Relaxed structures: K5H4F

In K5H4F, every K atom was replaced by Li, Ag or Cs. Each began in the structure of K5H4F, and the atoms and the lattice relaxed within its symmetry.

K5H4F (R-3m), relaxed in OFR2 (VASP):
{"group": "R-3m", "cell": {"a": 3.894, "c": 47.681}, "sites": [["F", "3b", 0, 0, 0.5], ["H", "6c", 0, 0, 0.1022], ["H", "6c", 0, 0, 0.2993], ["K", "3a", 0, 0, 0], ["K", "6c", 0, 0, 0.1973], ["K", "6c", 0, 0, 0.4015]]}

Li5H4F (R-3m), relaxed in r2SCAN (our DFT code):
{"group": "R-3m", "cell": {"a": 2.829, "c": 34.771}, "sites": [["F", "3b", 0, 0, 0.5], ["H", "6c", 0, 0, 0.0997], ["H", "6c", 0, 0, 0.3001], ["Li", "3a", 0, 0, 0], ["Li", "6c", 0, 0, 0.1997], ["Li", "6c", 0, 0, 0.3998]]}

Li5H4F (R-3m), relaxed in PBEsol (our DFT code):
{"group": "R-3m", "cell": {"a": 2.821, "c": 34.65}, "sites": [["F", "3b", 0, 0, 0.5], ["H", "6c", 0, 0, 0.0993], ["H", "6c", 0, 0, 0.3002], ["Li", "3a", 0, 0, 0], ["Li", "6c", 0, 0, 0.2], ["Li", "6c", 0, 0, 0.3996]]}

Li5H4F (R-3m), relaxed in OFR2 (VASP):
{"group": "R-3m", "cell": {"a": 2.803, "c": 34.487}, "sites": [["F", "3b", 0, 0, 0.5], ["H", "6c", 0, 0, 0.0995], ["H", "6c", 0, 0, 0.3001], ["Li", "3a", 0, 0, 0], ["Li", "6c", 0, 0, 0.2001], ["Li", "6c", 0, 0, 0.3997]]}

Li5H4F (R-3m), relaxed in r2SCAN+D3(BJ) (our DFT code):
{"group": "R-3m", "cell": {"a": 2.793, "c": 34.319}, "sites": [["F", "3b", 0, 0, 0.5], ["H", "6c", 0, 0, 0.0994], ["H", "6c", 0, 0, 0.3002], ["Li", "3a", 0, 0, 0], ["Li", "6c", 0, 0, 0.2], ["Li", "6c", 0, 0, 0.3997]]}

Ag5H4F (R-3m), unstable to distortion according to a learned potential, relaxed in PBEsol (our DFT code):
{"group": "R-3m", "cell": {"a": 3.113, "c": 38.414}, "sites": [["Ag", "3a", 0, 0, 0], ["Ag", "6c", 0, 0, 0.2127], ["Ag", "6c", 0, 0, 0.3944], ["F", "3b", 0, 0, 0.5], ["H", "6c", 0, 0, 0.1026], ["H", "6c", 0, 0, 0.2999]]}

Ag5H4F (R-3m), unstable to distortion according to a learned potential, relaxed in OFR2 (VASP):
{"group": "R-3m", "cell": {"a": 3.132, "c": 38.374}, "sites": [["Ag", "3a", 0, 0, 0], ["Ag", "6c", 0, 0, 0.2123], ["Ag", "6c", 0, 0, 0.3946], ["F", "3b", 0, 0, 0.5], ["H", "6c", 0, 0, 0.1033], ["H", "6c", 0, 0, 0.2996]]}

Ag5H4F (R-3m), unstable to distortion according to a learned potential, relaxed in r2SCAN+D3(BJ) (our DFT code):
{"group": "R-3m", "cell": {"a": 3.135, "c": 38.485}, "sites": [["Ag", "3a", 0, 0, 0], ["Ag", "6c", 0, 0, 0.2119], ["Ag", "6c", 0, 0, 0.395], ["F", "3b", 0, 0, 0.5], ["H", "6c", 0, 0, 0.1024], ["H", "6c", 0, 0, 0.3]]}

Cs5H4F (R-3m), relaxed in PBEsol (our DFT code):
{"group": "R-3m", "cell": {"a": 4.365, "c": 53.703}, "sites": [["Cs", "3a", 0, 0, 0], ["Cs", "6c", 0, 0, 0.1974], ["Cs", "6c", 0, 0, 0.4012], ["F", "3b", 0, 0, 0.5], ["H", "6c", 0, 0, 0.1019], ["H", "6c", 0, 0, 0.2994]]}

Cs5H4F (R-3m), relaxed in OFR2 (VASP):
{"group": "R-3m", "cell": {"a": 4.369, "c": 53.784}, "sites": [["Cs", "3a", 0, 0, 0], ["Cs", "6c", 0, 0, 0.197], ["Cs", "6c", 0, 0, 0.4015], ["F", "3b", 0, 0, 0.5], ["H", "6c", 0, 0, 0.1022], ["H", "6c", 0, 0, 0.2993]]}

Cs5H4F (R-3m), relaxed in r2SCAN+D3(BJ) (our DFT code):
{"group": "R-3m", "cell": {"a": 4.403, "c": 54.233}, "sites": [["Cs", "3a", 0, 0, 0], ["Cs", "6c", 0, 0, 0.197], ["Cs", "6c", 0, 0, 0.4015], ["F", "3b", 0, 0, 0.5], ["H", "6c", 0, 0, 0.1022], ["H", "6c", 0, 0, 0.2993]]}
